Relaxed structures: Sb4Se3Te3

Biaxial strain was applied to a sheet of Sb4Se3Te3 in its plane. Positive strain is tensile. Only the atoms relaxed in the strained cells.

A sheet of Sb4Se3Te3, relaxed in r2SCAN (VASP):
10
Lattice="7.2137 0.0032 0 -0.0019 4.1599 0 0 0 20.2637" pbc="T T F"
Se 1.18 2.08 6.519
Se 4.848 0.002 6.603
Sb 6.08 2.083 7.995
Sb 2.347 0.001 8.055
Se 0.047 0 9.924
Te 3.61 2.082 10.007
Sb 1.144 2.08 11.78
Sb 4.83 0.002 12.074
Te 2.353 0.001 13.587
Te 6.018 2.083 13.8

A sheet of Sb4Se3Te3, relaxed in PBEsol (VASP):
10
Lattice="7.1176 0.0032 0 -0.0018 4.1145 0 0 0 20.2637" pbc="T T F"
Se 1.182 2.058 6.517
Se 4.767 0.002 6.638
Sb 2.339 0.001 8.022
Sb 6 2.06 8.083
Se 0.005 0 9.955
Te 3.561 2.059 9.997
Sb 1.109 2.058 11.82
Sb 4.788 0.002 11.972
Te 2.333 0.001 13.578
Te 5.939 2.06 13.761

A sheet of Sb4Se3Te3, relaxed in PBE+D3(BJ) (CP2K):
10
Lattice="7.1616 0.0032 0 -0.0018 4.1401 0 0 0 20.2637" pbc="T T F"
Se 1.189 2.071 6.472
Se 4.795 0.002 6.585
Sb 2.354 0.001 8.008
Sb 6.033 2.073 8.072
Se 0.003 0 9.96
Te 3.583 2.072 10.001
Sb 1.118 2.071 11.841
Sb 4.82 0.002 11.982
Te 2.352 0.001 13.622
Te 5.974 2.073 13.801

A sheet of Sb4Se3Te3, +1.5% biaxial strain in its plane, relaxed in r2SCAN (VASP):
10
Lattice="7.3211 0.0033 0 -0.0019 4.2223 0 0 0 20.2637" pbc="T T F"
Se 4.972 0.002 6.618
Se 1.172 2.112 6.572
Sb 6.162 2.114 7.955
Sb 2.329 0.001 8.119
Se 0.105 0 9.918
Te 3.649 2.113 10.006
Sb 1.183 2.112 11.74
Sb 4.879 0.002 12.094
Te 2.392 0.001 13.558
Te 6.098 2.114 13.762

A sheet of Sb4Se3Te3, +1.5% biaxial strain in its plane, relaxed in PBEsol (VASP):
10
Lattice="7.2235 0.0032 0 -0.0019 4.1766 0 0 0 20.2637" pbc="T T F"
Se 1.195 2.089 6.575
Se 4.84 0.002 6.69
Sb 2.376 0.001 8.045
Sb 6.088 2.091 8.11
Se 0.007 0 9.963
Te 3.61 2.09 9.992
Sb 1.132 2.089 11.801
Sb 4.856 0.002 11.933
Te 2.373 0.001 13.535
Te 6.025 2.091 13.697

A sheet of Sb4Se3Te3, +1.5% biaxial strain in its plane, relaxed in PBE+D3(BJ) (CP2K):
10
Lattice="7.2688 0.0032 0 -0.0019 4.2025 0 0 0 20.2637" pbc="T T F"
Se 1.203 2.102 6.525
Se 4.869 0.002 6.633
Sb 2.392 0.001 8.028
Sb 6.122 2.104 8.096
Se 0.004 0 9.968
Te 3.633 2.103 9.997
Sb 1.14 2.102 11.824
Sb 4.889 0.002 11.948
Te 2.391 0.001 13.583
Te 6.062 2.104 13.742

A sheet of Sb4Se3Te3, +3% biaxial strain in its plane, relaxed in r2SCAN (VASP):
10
Lattice="7.4293 0.0033 0 -0.0019 4.2847 0 0 0 20.2637" pbc="T T F"
Se 5.101 0.002 6.639
Se 1.159 2.143 6.618
Sb 6.253 2.145 7.937
Sb 2.319 0.001 8.161
Se 0.158 0 9.924
Te 3.675 2.144 9.999
Sb 1.228 2.143 11.72
Sb 4.93 0.002 12.095
Te 2.441 0.001 13.535
Te 6.164 2.145 13.715

A sheet of Sb4Se3Te3, +3% biaxial strain in its plane, relaxed in PBEsol (VASP):
10
Lattice="7.3302 0.0033 0 -0.0019 4.2384 0 0 0 20.2637" pbc="T T F"
Se 1.206 2.12 6.635
Se 4.915 0.002 6.743
Sb 2.41 0.001 8.072
Sb 6.177 2.122 8.132
Se 0.011 0 9.969
Te 3.659 2.121 9.989
Sb 1.155 2.12 11.777
Sb 4.925 0.002 11.901
Te 2.412 0.001 13.489
Te 6.113 2.122 13.637

A sheet of Sb4Se3Te3, +3% biaxial strain in its plane, relaxed in PBE+D3(BJ) (CP2K):
10
Lattice="7.3763 0.0033 0 -0.0019 4.2646 0 0 0 20.2637" pbc="T T F"
Se 1.215 2.133 6.58
Se 4.943 0.002 6.681
Sb 2.424 0.001 8.055
Sb 6.211 2.135 8.115
Se 0.008 0 9.972
Te 3.684 2.134 9.995
Sb 1.163 2.133 11.801
Sb 4.959 0.002 11.919
Te 2.43 0.001 13.539
Te 6.151 2.135 13.685

A sheet of Sb4Se3Te3, +4.5% biaxial strain in its plane, relaxed in r2SCAN (VASP):
10
Lattice="7.5375 0.0034 0 -0.0019 4.3471 0 0 0 20.2637" pbc="T T F"
Se 5.25 0.002 6.659
Se 1.145 2.174 6.665
Sb 6.351 2.176 7.934
Sb 2.307 0.001 8.197
Se 0.211 0 9.939
Te 3.692 2.175 9.988
Sb 1.274 2.174 11.703
Sb 4.976 0.002 12.087
Te 2.489 0.001 13.507
Te 6.219 2.176 13.665

A sheet of Sb4Se3Te3, +4.5% biaxial strain in its plane, relaxed in PBEsol (VASP):
10
Lattice="7.437 0.0033 0 -0.0019 4.3001 0 0 0 20.2637" pbc="T T F"
Se 1.202 2.151 6.693
Se 5.006 0.002 6.798
Sb 2.425 0.001 8.113
Sb 6.269 2.153 8.141
Se 0.041 0 9.971
Te 3.7 2.152 9.983
Sb 1.182 2.151 11.742
Sb 4.984 0.002 11.881
Te 2.458 0.001 13.444
Te 6.194 2.153 13.577

A sheet of Sb4Se3Te3, +4.5% biaxial strain in its plane, relaxed in PBE+D3(BJ) (CP2K):
10
Lattice="7.4837 0.0033 0 -0.0019 4.3267 0 0 0 20.2637" pbc="T T F"
Se 1.223 2.164 6.634
Se 5.023 0.002 6.729
Sb 2.454 0.001 8.083
Sb 6.302 2.166 8.132
Se 0.018 0 9.977
Te 3.732 2.165 9.991
Sb 1.186 2.164 11.776
Sb 5.026 0.002 11.893
Te 2.47 0.001 13.497
Te 6.239 2.166 13.63
